Relaxed structures from a DFT study of Au on Si's site in ZrSiO4 (I41/amd)

They can include metastable forms and reference structures, such as a clean host or a free molecule. Learned potentials proposed many of the starting structures, and made any amorphous part.

A periodic cell (AuO168Si41Zr42, charge +1), relaxed in r2SCAN:
252
Lattice="-13.2452 0 5.988 -6.6226 -13.2452 0 3.3113 3.3113 14.9701" pbc="T T T"
O -4.539 -8.262 0.31
Si -3.309 -4.965 0.748
O -6.584 -12.804 0.812
O -6.546 -10.363 0.804
O -9.864 -12.795 1.836
O -3.322 -6.188 1.819
O -3.296 -3.743 1.821
Au -6.676 -11.573 2.244
Si -6.62 -4.941 2.251
Zr -3.305 -1.653 2.251
O -7.826 -8.362 2.653
O -5.418 -8.343 2.658
O -5.391 -1.64 2.678
O -1.201 -1.577 2.662
O -12.049 -11.588 3.313
O -7.84 -4.957 3.318
O -5.399 -4.951 3.316
O -7.864 -11.628 3.693
O -5.424 -11.587 3.672
Zr -9.931 -4.971 3.744
Zr -3.31 -4.965 3.742
Si -6.616 -1.651 3.746
Zr -10.026 -11.589 3.784
Si -6.624 -8.311 3.756
O -9.942 -9.509 4.183
O -9.916 -7.072 4.162
O -3.331 -7.066 4.157
O -9.925 -2.881 4.167
O -3.29 -2.862 4.163
O -3.321 -0.425 4.183
O -13.253 -9.514 4.816
O -13.247 -7.08 4.813
O -6.628 -7.059 4.79
O -6.622 -2.871 4.815
O -6.626 -0.431 4.818
O -6.634 -9.492 4.877
O 0.004 -0.447 4.885
Si -9.936 -8.281 5.248
Zr -13.244 -5.007 5.233
Zr -6.625 -4.964 5.233
Si -9.932 -1.656 5.232
Si -3.309 -1.652 5.249
Zr -13.284 -11.596 5.256
Zr -6.63 -11.593 5.45
O -17.769 -11.595 5.585
O -15.35 -11.592 5.69
O -11.192 -11.587 5.682
O -11.157 -4.977 5.664
O -8.717 -4.968 5.663
O -4.533 -4.956 5.653
O -2.093 -4.959 5.652
O -8.749 -11.582 5.764
O -15.348 -8.299 6.315
O -11.161 -8.276 6.313
O -8.722 -8.279 6.326
O -4.535 -8.283 6.311
O -11.158 -1.668 6.301
O -4.534 -1.657 6.313
O -8.722 -1.637 6.317
O -2.093 -1.648 6.325
Si -16.605 -11.591 6.722
Zr -13.249 -8.291 6.738
Zr -6.63 -8.262 6.747
Si -9.937 -4.966 6.736
Si -3.312 -4.958 6.724
Zr -13.237 -1.737 6.714
Zr -6.623 -1.659 6.738
Si -9.994 -11.583 6.783
O -6.628 -6.181 7.148
O -13.249 -10.374 7.169
O -6.626 -10.36 7.246
O -13.25 -6.205 7.159
O -13.242 -3.77 7.173
O -6.633 -3.744 7.154
O -6.625 0.432 7.17
O -0.001 0.428 7.249
O -16.643 -10.384 7.816
O -9.984 -10.361 7.846
O -9.937 -6.181 7.813
O -3.311 -6.18 7.787
O -9.947 -3.741 7.804
O -3.313 -3.741 7.801
O -3.36 0.439 7.843
O -10.02 0.45 7.82
Si -13.235 -11.594 8.238
Zr -16.562 -8.278 8.229
Zr -9.941 -8.269 8.245
Zr -3.312 -8.275 8.207
Si -13.245 -4.996 8.24
Si -6.63 -4.963 8.226
Zr -9.934 -1.656 8.233
Zr -3.314 -1.648 8.242
Si 0 1.657 8.309
O -12.038 -1.589 8.648
O -14.476 -8.294 8.66
O -12.035 -8.279 8.659
O -7.849 -8.266 8.661
O -5.406 -8.266 8.657
O -5.411 -1.658 8.657
O -1.219 -1.663 8.666
O -7.85 -1.646 8.661
O -14.464 -11.591 9.299
O -12.031 -11.589 9.323
O -14.468 -4.984 9.302
O -12.026 -4.982 9.307
O -7.848 -4.962 9.298
O -5.408 -4.965 9.291
O 1.234 1.656 9.344
O -1.23 1.655 9.351
Si -13.254 -8.284 9.732
Si -6.626 -8.275 9.73
Zr -9.935 -4.962 9.732
Zr -3.311 -4.949 9.702
Si -6.627 -1.651 9.732
Si 0.003 -1.656 9.737
Si -13.242 -1.624 9.749
Zr -16.494 -11.592 9.754
Zr -9.939 -11.581 9.756
O -3.314 -7.043 10.107
O -9.95 -2.864 10.149
O -3.314 -2.859 10.145
O -16.554 -9.508 10.158
O -9.932 -9.489 10.17
O -9.937 -7.051 10.161
O -9.927 -0.428 10.164
O -3.31 -0.425 10.165
O -13.248 -9.502 10.805
O -6.632 -9.496 10.803
O -13.252 -7.062 10.8
O -6.635 -7.053 10.799
O -13.246 -2.877 10.781
O -6.629 -2.87 10.802
O -6.623 -0.431 10.803
O 0.002 -0.438 10.811
Si -3.319 -8.273 11.148
Si -16.562 -8.28 11.224
Si -9.936 -8.267 11.235
Zr -13.244 -4.97 11.222
Zr -6.625 -4.962 11.216
Si -9.935 -1.654 11.234
Si -3.309 -1.648 11.228
Zr -6.599 1.655 11.239
Zr 0.006 1.655 11.251
O -8.715 -4.959 11.646
O -4.534 -4.917 11.616
O -2.088 -4.92 11.618
O -17.754 -11.599 11.726
O -15.311 -11.598 11.654
O -11.153 -4.962 11.652
O -4.521 1.666 11.666
O -2.085 1.666 11.671
O -4.545 -8.274 12.214
O -15.339 -8.276 12.29
O -11.155 -8.271 12.305
O -8.718 -8.268 12.311
O -11.15 -1.657 12.312
O -8.711 -1.659 12.301
O -4.529 -1.645 12.301
O -2.09 -1.648 12.301
Zr -13.245 -8.278 12.722
Zr -6.638 -8.273 12.715
Si -9.931 -4.966 12.721
Si -3.312 -4.91 12.68
Zr -13.243 -1.673 12.74
Zr -6.621 -1.657 12.725
Zr 0.003 -1.659 12.725
Si -3.301 1.672 12.738
Si -9.886 1.648 12.751
O -13.241 -6.187 13.14
O -6.618 -6.184 13.138
O -13.242 -3.751 13.138
O -6.621 -3.746 13.147
O -13.233 -10.372 13.152
O -6.609 -10.368 13.151
O -6.608 0.435 13.152
O 0.005 0.435 13.159
O -3.319 -6.155 13.702
O -16.516 -10.374 13.806
O -9.926 -10.357 13.809
O -9.927 -6.185 13.795
O -9.924 -3.751 13.798
O -3.309 -3.714 13.785
O -9.893 0.427 13.818
O -3.302 0.452 13.805
Zr -3.31 -8.275 14.011
Zr -9.936 -8.27 14.229
Si -13.24 -4.971 14.214
Si -6.617 -4.969 14.214
Zr -9.927 -1.668 14.227
Zr -3.307 -1.621 14.215
Si -6.606 1.654 14.224
Si 0.011 1.659 14.225
O -14.464 -8.276 14.634
O -12.024 -8.276 14.642
O -5.403 -8.271 14.594
O -7.833 -1.667 14.647
O -5.392 -1.655 14.648
O -1.219 -1.649 14.648
O -7.839 -8.274 14.671
O -12.021 -1.668 14.654
O -14.461 -4.964 15.28
O -12.021 -4.965 15.286
O -7.828 -4.986 15.3
O -5.39 -4.963 15.282
O 1.238 1.648 15.292
O -7.823 1.65 15.297
O -5.387 1.652 15.296
O -1.202 1.675 15.306
Si -13.247 -8.279 15.709
Si -6.59 -8.278 15.708
Zr -9.931 -4.971 15.713
Zr -3.31 -4.883 15.682
Si -6.613 -1.663 15.719
Zr -9.914 1.638 15.719
Zr -3.302 1.669 15.726
O -16.559 -9.509 16.104
O -9.945 -9.495 16.149
O -9.947 -7.056 16.146
O -9.924 -2.892 16.144
O -9.928 -0.457 16.143
O -3.304 -0.419 16.145
O -3.309 -2.854 16.152
O -13.24 -9.5 16.78
O -13.242 -7.058 16.78
O -6.546 -7.075 16.81
O -13.24 -2.875 16.796
O -6.604 -2.887 16.789
O -6.616 -0.446 16.794
Si -9.959 -8.275 17.213
Zr -13.242 -4.965 17.203
Zr -6.621 -4.971 17.216
Si -9.929 -1.674 17.216
Zr -6.607 1.65 17.209
O -11.149 -4.976 17.634
O -8.706 -4.99 17.644
O -11.145 1.607 17.63
O -8.701 1.61 17.62
O -4.52 1.658 17.64
O -15.335 -8.275 18.198
O -11.167 -8.278 18.296
O -11.148 -1.672 18.29
O -8.709 -1.679 18.288
Zr -13.244 -8.28 18.693
Si -9.934 -4.987 18.709
Si -9.922 1.6 18.687
O -13.252 -6.186 19.124
O -13.238 -3.746 19.134
O -6.622 2.87 19.124
O -9.928 2.847 19.707
O -9.921 0.4 19.784
Si -13.247 -4.969 20.2
O -12.021 -1.662 20.637

A periodic cell (AuO168Si41Zr42, charge -3), relaxed in r2SCAN:
252
Lattice="-13.2452 0 5.988 -6.6226 -13.2452 0 3.3113 3.3113 14.9701" pbc="T T T"
O -4.502 -8.282 0.331
Si -3.307 -4.958 0.75
O -6.707 -12.882 0.943
O -9.965 -12.822 1.82
O -3.284 -6.175 1.822
O -3.319 -3.741 1.822
Au -6.098 -10.841 2.161
Si -6.627 -4.962 2.24
Zr -3.293 -1.633 2.246
O -7.839 -8.225 2.679
O -5.362 -8.068 2.695
O -5.401 -1.658 2.669
O -1.234 -1.664 2.682
O -12.051 -11.587 3.333
O -7.842 -4.958 3.321
O -5.405 -4.966 3.314
O -7.922 -11.706 3.555
Si -6.601 -8.256 3.728
Zr -9.935 -4.968 3.744
Zr -3.308 -4.963 3.735
Si -6.615 -1.657 3.745
Zr -9.816 -11.596 3.79
O -9.926 -9.478 4.168
O -9.933 -7.042 4.183
O -3.272 -7.033 4.193
O -9.929 -2.878 4.163
O -3.315 -2.894 4.182
O -3.345 -0.46 4.186
O -13.246 -9.485 4.819
O -6.58 -9.458 4.829
O -13.226 -7.047 4.816
O -6.643 -7.044 4.831
O -6.614 -2.878 4.815
O -6.624 -0.443 4.822
O -0.022 -0.505 4.881
Zr -13.238 -11.586 5.224
Zr -6.657 -11.624 5.18
Si -9.931 -8.271 5.242
Zr -6.622 -4.973 5.24
Si -9.93 -1.657 5.237
Si -3.322 -1.671 5.249
Zr -13.242 -4.947 5.262
O -17.748 -11.56 5.653
O -15.327 -11.599 5.666
O -11.187 -11.582 5.708
O -11.145 -4.963 5.667
O -8.709 -4.954 5.672
O -4.53 -4.971 5.667
O -2.083 -4.959 5.673
O -8.731 -11.568 5.807
O -15.315 -8.251 6.298
O -11.15 -8.275 6.319
O -8.721 -8.275 6.327
O -4.515 -8.253 6.335
O -11.14 -1.657 6.307
O -8.705 -1.661 6.303
O -4.539 -1.672 6.327
O -2.108 -1.674 6.332
Zr -13.242 -8.278 6.739
Zr -6.62 -8.291 6.726
Si -9.93 -4.953 6.742
Si -3.308 -4.966 6.735
Zr -6.63 -1.65 6.74
Zr -13.256 -1.527 6.688
Si -16.547 -11.574 6.755
Si -9.985 -11.58 6.788
O -13.244 -10.363 7.176
O -6.636 -10.343 7.182
O -13.239 -6.201 7.172
O -6.624 -6.186 7.167
O -13.247 -3.763 7.151
O -6.62 -3.746 7.164
O -6.62 0.433 7.173
O -0.011 0.42 7.181
O -16.424 -10.344 7.812
O -9.932 -6.177 7.811
O -3.301 -6.183 7.809
O -9.929 -3.738 7.817
O -3.318 -3.749 7.81
O -9.907 0.439 7.811
O -9.99 -10.36 7.863
O -3.362 0.436 7.853
Si -13.24 -11.589 8.241
Si -6.628 -11.583 8.216
Zr -16.557 -8.276 8.238
Zr -9.932 -8.273 8.241
Si -13.244 -4.962 8.227
Si -6.623 -4.967 8.234
Zr -9.954 -1.624 8.236
Zr -3.317 -1.649 8.24
Zr -3.311 -8.275 8.256
O -14.458 -8.264 8.664
O -12.019 -8.272 8.671
O -7.849 -8.266 8.667
O -5.4 -8.267 8.668
O -7.844 -1.664 8.654
O -5.406 -1.653 8.665
O -1.224 -1.666 8.664
O -12.014 -1.637 8.676
O -14.429 -11.602 9.337
O -12.015 -11.588 9.316
O -14.459 -4.972 9.309
O -12.023 -4.978 9.306
O -7.841 -4.964 9.308
O -5.401 -4.967 9.302
O -1.223 1.657 9.303
O 1.221 1.66 9.287
O -18.493 -11.852 9.595
Zr -9.936 -11.584 9.748
Si -13.243 -8.272 9.735
Si -6.625 -8.272 9.731
Zr -9.935 -4.959 9.729
Zr -3.302 -4.959 9.715
Si -13.25 -1.651 9.722
Si -6.63 -1.655 9.729
Si 0.001 -1.658 9.725
Zr -16.562 -11.588 9.817
O -3.321 -2.862 10.143
O -16.566 -9.472 10.169
O -9.93 -9.491 10.176
O -9.938 -7.052 10.159
O -3.3 -7.051 10.161
O -9.935 -2.889 10.172
O -9.858 -0.455 10.18
O -3.31 -0.431 10.169
O -13.24 -9.491 10.809
O -6.63 -9.498 10.794
O -13.243 -7.057 10.81
O -6.631 -7.05 10.8
O -13.239 -2.898 10.782
O -6.626 -2.877 10.795
O -6.62 -0.442 10.811
O -0.005 -0.439 10.794
Zr -13.24 -11.588 11.222
Si -16.549 -8.259 11.241
Si -9.937 -8.267 11.236
Si -3.309 -8.271 11.247
Zr -13.243 -4.96 11.219
Zr -6.614 -4.968 11.227
Si -9.919 -1.668 11.241
Si -3.31 -1.655 11.231
Zr -0.004 1.652 11.208
O -4.515 -4.934 11.629
O -2.07 -4.88 11.581
O -15.302 -11.579 11.7
O -11.151 -4.971 11.653
O -8.713 -4.977 11.654
O -2.097 1.648 11.652
O -4.531 1.658 11.66
O -17.759 -11.559 11.786
O -15.328 -8.28 12.313
O -11.16 -8.269 12.302
O -8.723 -8.264 12.308
O -4.551 -8.254 12.283
O -11.138 -1.658 12.314
O -8.704 -1.675 12.32
O -4.532 -1.657 12.298
O -2.086 -1.655 12.294
Zr -13.245 -8.277 12.731
Zr -6.63 -8.29 12.73
Si -9.932 -4.97 12.725
Si -3.268 -4.931 12.677
Zr -6.619 -1.651 12.725
Zr 0.003 -1.658 12.721
Zr -13.247 -1.649 12.716
Si -3.31 1.655 12.73
Si -9.896 1.665 12.779
O -6.663 -10.402 13.108
O -13.231 -6.188 13.148
O -13.228 -3.748 13.141
O -6.66 -3.738 13.116
O -0.012 0.421 13.138
O -13.225 -10.364 13.157
O -6.601 -6.173 13.158
O -6.609 0.438 13.154
O -3.161 -6.169 13.669
O -16.492 -10.36 13.849
O -9.937 -10.365 13.793
O -9.944 -6.188 13.797
O -9.932 -3.751 13.797
O -3.291 -3.718 13.758
O -9.876 0.433 13.837
O -3.314 0.435 13.797
Zr -9.938 -8.276 14.233
Si -13.231 -4.965 14.213
Si -6.635 -4.937 14.214
Zr -9.931 -1.661 14.232
Zr -3.311 -1.656 14.234
Si -0.017 1.646 14.207
Si -6.608 1.659 14.223
Zr -3.372 -8.306 14.281
O -5.516 -8.42 14.552
O -12.031 -8.274 14.65
O -12.022 -1.66 14.649
O -5.41 -1.649 14.64
O -1.217 -1.65 14.649
O -14.464 -8.271 14.653
O -7.89 -8.264 14.671
O -7.84 -1.664 14.654
O -14.456 -4.963 15.27
O -12.017 -4.963 15.292
O -7.86 -4.97 15.278
O -5.434 -4.796 15.273
O 1.192 1.633 15.276
O -7.823 1.658 15.296
O -5.39 1.657 15.295
O -1.239 1.656 15.276
Si -13.247 -8.275 15.727
Si -6.635 -8.294 15.722
O -3.97 -6.869 15.742
Zr -9.923 -4.975 15.726
Zr -3.31 -4.999 15.655
Si -6.62 -1.659 15.725
Zr -9.927 1.651 15.722
Zr -3.303 1.664 15.727
O -9.954 -9.494 16.148
O -9.93 -2.885 16.146
O -3.341 -2.836 16.112
O -9.935 -0.456 16.143
O -16.568 -9.495 16.16
O -9.959 -7.057 16.151
O -3.313 -0.413 16.154
O -13.242 -9.502 16.785
O -13.248 -7.048 16.784
O -6.616 -7.047 16.759
O -13.234 -2.876 16.785
O -6.642 -2.863 16.81
O -6.609 -0.431 16.786
Si -9.942 -8.277 17.231
Zr -13.23 -4.965 17.207
Zr -6.588 -4.981 17.208
Si -9.933 -1.667 17.222
Zr -6.616 1.659 17.214
O -11.14 -4.952 17.644
O -8.702 -4.963 17.638
O -11.162 1.595 17.596
O -8.711 1.597 17.597
O -4.527 1.657 17.647
O -15.315 -8.291 18.266
O -11.18 -8.276 18.284
O -11.159 -1.671 18.283
O -8.711 -1.658 18.288
Zr -13.266 -8.275 18.736
Si -9.916 -4.956 18.716
Si -9.937 1.606 18.665
O -13.224 -6.169 19.122
O -13.249 -3.741 19.134
O -6.623 2.865 19.126
O -9.942 2.862 19.642
O -9.935 0.405 19.744
Si -13.23 -4.962 20.207
O -12.029 -1.658 20.628

A periodic cell (AuO168Si41Zr42, charge -2, atomic moments summing to 0.9 μB), relaxed in r2SCAN:
252
Lattice="-13.2452 0 5.988 -6.6226 -13.2452 0 3.3113 3.3113 14.9701" pbc="T T T"
O -4.523 -8.282 0.311
Si -3.31 -4.96 0.748
O -6.652 -12.844 0.95
O -9.932 -12.814 1.821
O -3.31 -6.183 1.816
O -3.313 -3.744 1.822
Au -6.101 -11.076 2.245
Si -6.623 -4.948 2.243
Zr -3.292 -1.636 2.247
O -5.399 -8.26 2.648
O -7.849 -8.253 2.667
O -1.224 -1.652 2.672
O -5.396 -1.65 2.672
O -12.033 -11.58 3.328
O -7.839 -4.956 3.319
O -5.401 -4.961 3.313
O -7.884 -11.62 3.546
Si -6.621 -8.285 3.725
Zr -9.933 -4.968 3.743
Zr -3.309 -4.962 3.733
Si -6.611 -1.653 3.747
Zr -9.825 -11.59 3.781
O -9.938 -9.481 4.169
O -3.312 -7.053 4.172
O -9.933 -7.046 4.178
O -9.927 -2.874 4.164
O -3.307 -2.887 4.177
O -3.322 -0.452 4.183
O -13.248 -9.485 4.821
O -6.581 -9.484 4.825
O -6.617 -7.057 4.8
O -13.236 -7.05 4.819
O -6.612 -2.878 4.812
O -6.622 -0.438 4.823
O -0.08 -0.515 4.901
Zr -13.234 -11.585 5.228
Zr -6.642 -11.637 5.241
Si -9.934 -8.271 5.242
Zr -6.622 -4.972 5.233
Si -9.929 -1.657 5.241
Si -3.317 -1.666 5.249
Zr -13.24 -4.948 5.262
O -15.331 -11.583 5.676
O -11.177 -11.58 5.698
O -17.759 -11.548 5.655
O -11.146 -4.964 5.665
O -8.709 -4.96 5.666
O -4.53 -4.97 5.659
O -2.087 -4.968 5.662
O -8.728 -11.596 5.786
O -15.333 -8.274 6.309
O -11.151 -8.272 6.32
O -8.715 -8.279 6.317
O -4.517 -8.268 6.332
O -11.14 -1.661 6.312
O -8.705 -1.66 6.306
O -4.539 -1.663 6.32
O -2.111 -1.681 6.339
Zr -13.244 -8.276 6.737
Zr -6.617 -8.294 6.723
Si -9.929 -4.958 6.738
Si -3.31 -4.966 6.728
Zr -6.629 -1.652 6.738
Zr -13.245 -1.541 6.707
Si -16.557 -11.588 6.753
Si -9.977 -11.586 6.782
O -13.242 -10.363 7.172
O -6.636 -10.353 7.187
O -13.245 -6.194 7.169
O -6.627 -6.193 7.151
O -13.24 -3.751 7.159
O -6.623 -3.751 7.153
O -6.615 0.435 7.169
O 0.001 0.419 7.193
O -16.535 -10.365 7.831
O -9.931 -6.182 7.807
O -3.303 -6.184 7.801
O -9.929 -3.743 7.814
O -3.318 -3.749 7.803
O -9.909 0.429 7.812
O -9.972 -10.362 7.851
O -3.357 0.436 7.85
Si -13.234 -11.589 8.237
Si -6.619 -11.586 8.233
Zr -16.555 -8.277 8.233
Zr -9.933 -8.272 8.238
Zr -3.306 -8.272 8.248
Si -13.244 -4.959 8.228
Si -6.628 -4.973 8.221
Zr -9.943 -1.636 8.241
Zr -3.316 -1.649 8.239
O -7.837 -1.668 8.65
O -14.465 -8.278 8.663
O -12.023 -8.274 8.665
O -7.846 -8.271 8.66
O -5.398 -8.274 8.664
O -5.403 -1.654 8.662
O -1.222 -1.663 8.666
O -12.011 -1.624 8.689
O -14.432 -11.596 9.326
O -12.014 -11.586 9.315
O -14.464 -4.976 9.305
O -12.025 -4.98 9.306
O -7.843 -4.969 9.3
O -5.405 -4.972 9.286
O -1.217 1.654 9.312
O 1.231 1.665 9.298
O -18.482 -12.02 9.676
Zr -9.931 -11.583 9.745
Si -13.245 -8.279 9.733
Si -6.623 -8.274 9.727
Zr -9.938 -4.963 9.725
Zr -3.308 -4.95 9.702
Si -13.253 -1.651 9.732
Si -6.627 -1.653 9.728
Si 0.005 -1.655 9.728
Zr -16.533 -11.608 9.833
O -3.315 -2.856 10.141
O -16.563 -9.49 10.169
O -9.928 -9.491 10.171
O -9.935 -7.054 10.157
O -3.303 -7.044 10.152
O -9.937 -2.894 10.171
O -9.815 -0.467 10.186
O -3.306 -0.424 10.167
O -13.238 -9.496 10.808
O -6.628 -9.499 10.793
O -13.246 -7.062 10.805
O -6.628 -7.051 10.794
O -13.237 -2.904 10.781
O -6.627 -2.874 10.795
O -6.619 -0.439 10.808
O 0.003 -0.435 10.798
Si -16.555 -8.27 11.235
Si -9.935 -8.267 11.235
Si -3.306 -8.265 11.231
Zr -13.242 -4.968 11.219
Zr -6.624 -4.965 11.215
Si -9.91 -1.678 11.245
Si -3.307 -1.647 11.228
Zr -6.604 1.656 11.224
Zr 0.003 1.655 11.219
O -8.716 -4.972 11.65
O -4.53 -4.904 11.601
O -2.079 -4.882 11.585
O -15.295 -11.587 11.699
O -11.153 -4.974 11.652
O -4.522 1.665 11.661
O -2.088 1.659 11.656
O -17.748 -11.531 11.799
O -15.329 -8.275 12.303
O -11.157 -8.27 12.301
O -8.718 -8.265 12.307
O -4.548 -8.264 12.27
O -8.702 -1.688 12.33
O -11.14 -1.649 12.306
O -4.529 -1.645 12.296
O -2.085 -1.646 12.295
Zr -13.242 -8.278 12.729
Zr -6.629 -8.281 12.723
Si -9.934 -4.968 12.724
Si -3.296 -4.91 12.655
Zr -13.249 -1.664 12.727
Zr -6.617 -1.653 12.726
Zr 0.007 -1.656 12.723
Si -3.302 1.667 12.731
Si -9.882 1.67 12.788
O -6.642 -10.387 13.123
O -13.233 -6.192 13.147
O -6.615 -6.173 13.143
O -13.233 -3.754 13.14
O -6.652 -3.737 13.12
O -0.004 0.429 13.143
O -13.224 -10.366 13.156
O -6.602 0.437 13.155
O -3.256 -6.152 13.648
O -3.307 -3.703 13.747
O -9.928 -10.357 13.799
O -9.939 -6.186 13.797
O -9.937 -3.751 13.797
O -9.872 0.435 13.84
O -3.305 0.447 13.798
O -16.471 -10.358 13.856
Zr -9.933 -8.27 14.232
Zr -3.355 -8.287 14.219
Si -13.233 -4.97 14.212
Si -6.643 -4.944 14.205
Zr -9.927 -1.661 14.234
Zr -3.308 -1.632 14.226
Si -6.601 1.658 14.225
Si -0.005 1.653 14.213
O -5.48 -8.354 14.564
O -5.401 -1.651 14.643
O -1.218 -1.644 14.645
O -14.459 -8.27 14.651
O -12.026 -8.275 14.65
O -7.869 -8.269 14.669
O -12.016 -1.661 14.651
O -7.834 -1.66 14.655
O -14.459 -4.965 15.271
O -12.019 -4.966 15.291
O -7.859 -4.971 15.28
O -5.432 -4.849 15.264
O 1.207 1.645 15.281
O -7.814 1.655 15.302
O -5.382 1.661 15.296
O -1.226 1.663 15.284
Zr -3.329 -4.939 15.612
Si -13.242 -8.275 15.726
Si -6.617 -8.285 15.721
Zr -9.927 -4.97 15.726
Si -6.614 -1.657 15.724
Zr -9.914 1.651 15.73
Zr -3.298 1.674 15.732
O -3.726 -6.889 15.775
O -9.942 -9.488 16.149
O -9.948 -7.053 16.149
O -9.929 -2.881 16.148
O -3.316 -2.834 16.125
O -9.93 -0.452 16.148
O -16.557 -9.492 16.155
O -3.31 -0.408 16.151
O -13.241 -9.498 16.791
O -13.245 -7.049 16.786
O -6.591 -7.044 16.764
O -13.233 -2.872 16.789
O -6.628 -2.868 16.803
O -6.606 -0.432 16.79
Si -9.93 -8.27 17.23
Zr -13.233 -4.962 17.204
Zr -6.604 -4.976 17.21
Si -9.93 -1.665 17.225
Zr -6.608 1.659 17.217
O -11.145 -4.954 17.643
O -8.708 -4.962 17.64
O -11.154 1.605 17.607
O -8.705 1.61 17.61
O -4.522 1.664 17.648
O -15.319 -8.276 18.266
O -11.165 -8.273 18.289
O -11.154 -1.663 18.289
O -8.708 -1.658 18.291
Zr -13.252 -8.271 18.73
Si -9.923 -4.956 18.716
Si -9.932 1.615 18.677
O -13.233 -6.169 19.117
O -13.244 -3.74 19.135
O -6.625 2.873 19.136
O -9.943 2.866 19.669
O -9.93 0.415 19.76
Si -13.237 -4.963 20.203
O -12.028 -1.658 20.632
